Relaxed structures: Cu5Zn2Ga

In Cu5Zn2Ga, a fraction x of the Zn atoms was replaced by Al. Every composition used one cell of 16 atoms with 4 of these sites, and the atoms and the lattice relaxed.

Cu5Zn2Ga (I4/mmm), relaxed in PBEsol (VASP):
{"group": "I4/mmm", "cell": {"a": 3.687, "c": 14.35}, "sites": [["Cu", "2a", 0, 0, 0], ["Cu", "8g", 0, 0.5, 0.1242], ["Ga", "2b", 0, 0, 0.5], ["Zn", "4e", 0, 0, 0.2483]]}

Cu5AlZnGa (Fmm2), relaxed in PBEsol (VASP):
{"group": "Fmm2", "cell": {"a": 5.816, "b": 5.843, "c": 11.621}, "sites": [["Al", "4a", 0, 0, 0.7543], ["Cu", "4a", 0, 0, 0.9991], ["Cu", "8b", 0.25, 0.25, 0.1237], ["Cu", "8b", 0.25, 0.25, 0.3767], ["Ga", "4a", 0, 0, 0.5002], ["Zn", "4a", 0, 0, 0.2456]]}

Cu5Al2Ga (Fmmm), relaxed in PBEsol (VASP):
{"group": "Fmmm", "cell": {"a": 5.799, "b": 6.092, "c": 11.279}, "sites": [["Al", "8i", 0, 0, 0.245], ["Cu", "4a", 0, 0, 0], ["Cu", "16j", 0.25, 0.25, 0.1243], ["Ga", "4b", 0, 0, 0.5]]}
